Relaxed structures: ScZr9In2

In ScZr9In2, one In atom in 8 was replaced by Mg or Cd. All runs used one cell of 48 atoms, in which the atoms and the lattice relaxed.

ScZr9In2 (P4/mmm), relaxed in r2SCAN:
{"group": "P4/mmm", "cell": {"a": 4.488, "c": 13.538}, "sites": [["In", "2g", 0, 0, 0.3348], ["Sc", "1a", 0, 0, 0], ["Zr", "1c", 0.5, 0.5, 0], ["Zr", "2e", 0, 0.5, 0.5], ["Zr", "2h", 0.5, 0.5, 0.3378], ["Zr", "4i", 0, 0.5, 0.1692]]}

ScZr9In2 (P4/mmm), relaxed in PBEsol:
{"group": "P4/mmm", "cell": {"a": 4.427, "c": 13.35}, "sites": [["In", "2g", 0, 0, 0.3345], ["Sc", "1a", 0, 0, 0], ["Zr", "1c", 0.5, 0.5, 0], ["Zr", "2e", 0, 0.5, 0.5], ["Zr", "2h", 0.5, 0.5, 0.3366], ["Zr", "4i", 0, 0.5, 0.1682]]}

Mg substituting for In in ScZr9In2 (P4/mmm), 1 in 8, relaxed in r2SCAN:
{"group": "I4mm", "cell": {"a": 8.98, "c": 27.069}, "sites": [["In", "2a", 0, 0, 0.3322], ["In", "2a", 0, 0, 0.6673], ["In", "2a", 0, 0, 0.8327], ["In", "4b", 0, 0.5, 0.1676], ["In", "4b", 0, 0.5, 0.3326], ["Mg", "2a", 0, 0, 0.1671], ["Sc", "2a", 0, 0, 0.0008], ["Sc", "2a", 0, 0, 0.5], ["Sc", "4b", 0, 0.5, 0.4999], ["Zr", "8c", 0.2494, 0.2494, 0.6689], ["Zr", "8c", 0.2495, 0.2495, 0.9999], ["Zr", "8c", 0.2499, 0.2499, 0.8313], ["Zr", "8d", 0, 0.2497, 0.75], ["Zr", "8d", 0, 0.2499, 0.5845], ["Zr", "8d", 0, 0.2499, 0.4153], ["Zr", "8d", 0, 0.2503, 0.2501], ["Zr", "8d", 0, 0.2503, 0.9155], ["Zr", "8d", 0, 0.251, 0.0844]]}

Mg substituting for In in ScZr9In2 (P4/mmm), 1 in 8, relaxed in PBEsol:
{"group": "I4mm", "cell": {"a": 8.857, "c": 26.694}, "sites": [["In", "2a", 0, 0, 0.3324], ["In", "2a", 0, 0, 0.6671], ["In", "2a", 0, 0, 0.8328], ["In", "4b", 0, 0.5, 0.1674], ["In", "4b", 0, 0.5, 0.3328], ["Mg", "2a", 0, 0, 0.1669], ["Sc", "2a", 0, 0, 0.0008], ["Sc", "2a", 0, 0, 0.5], ["Sc", "4b", 0, 0.5, 0.4999], ["Zr", "8c", 0.2494, 0.2494, 0.6683], ["Zr", "8c", 0.2495, 0.2495, 0.9999], ["Zr", "8c", 0.2499, 0.2499, 0.8318], ["Zr", "8d", 0, 0.2498, 0.75], ["Zr", "8d", 0, 0.2499, 0.4158], ["Zr", "8d", 0, 0.2502, 0.5841], ["Zr", "8d", 0, 0.2502, 0.916], ["Zr", "8d", 0, 0.2504, 0.2501], ["Zr", "8d", 0, 0.2513, 0.0839]]}

Cd substituting for In in ScZr9In2 (P4/mmm), 1 in 8, relaxed in r2SCAN:
{"group": "I4mm", "cell": {"a": 8.973, "c": 27.066}, "sites": [["Cd", "2a", 0, 0, 0.1675], ["In", "2a", 0, 0, 0.3323], ["In", "2a", 0, 0, 0.6673], ["In", "2a", 0, 0, 0.8325], ["In", "4b", 0, 0.5, 0.1675], ["In", "4b", 0, 0.5, 0.3325], ["Sc", "2a", 0, 0, 0.0002], ["Sc", "2a", 0, 0, 0.5001], ["Sc", "4b", 0, 0.5, 0.0001], ["Zr", "8c", 0.2495, 0.2495, 0.0001], ["Zr", "8c", 0.2498, 0.2498, 0.669], ["Zr", "8c", 0.2499, 0.2499, 0.8311], ["Zr", "8d", 0, 0.2499, 0.4154], ["Zr", "8d", 0, 0.25, 0.0845], ["Zr", "8d", 0, 0.2501, 0.7499], ["Zr", "8d", 0, 0.2501, 0.25], ["Zr", "8d", 0, 0.2502, 0.5847], ["Zr", "8d", 0, 0.2503, 0.9154]]}

Cd substituting for In in ScZr9In2 (P4/mmm), 1 in 8, relaxed in PBEsol:
{"group": "I4mm", "cell": {"a": 8.851, "c": 26.69}, "sites": [["Cd", "2a", 0, 0, 0.1673], ["In", "2a", 0, 0, 0.3325], ["In", "2a", 0, 0, 0.6672], ["In", "2a", 0, 0, 0.8327], ["In", "4b", 0, 0.5, 0.1673], ["In", "4b", 0, 0.5, 0.3327], ["Sc", "2a", 0, 0, 0.0002], ["Sc", "2a", 0, 0, 0.5001], ["Sc", "4b", 0, 0.5, 0.0001], ["Zr", "8c", 0.2496, 0.2496, 0.0001], ["Zr", "8c", 0.25, 0.25, 0.8317], ["Zr", "8c", 0.25, 0.25, 0.6683], ["Zr", "8d", 0, 0.2499, 0.25], ["Zr", "8d", 0, 0.2499, 0.4159], ["Zr", "8d", 0, 0.25, 0.7499], ["Zr", "8d", 0, 0.25, 0.0841], ["Zr", "8d", 0, 0.2502, 0.9159], ["Zr", "8d", 0, 0.2503, 0.5842]]}
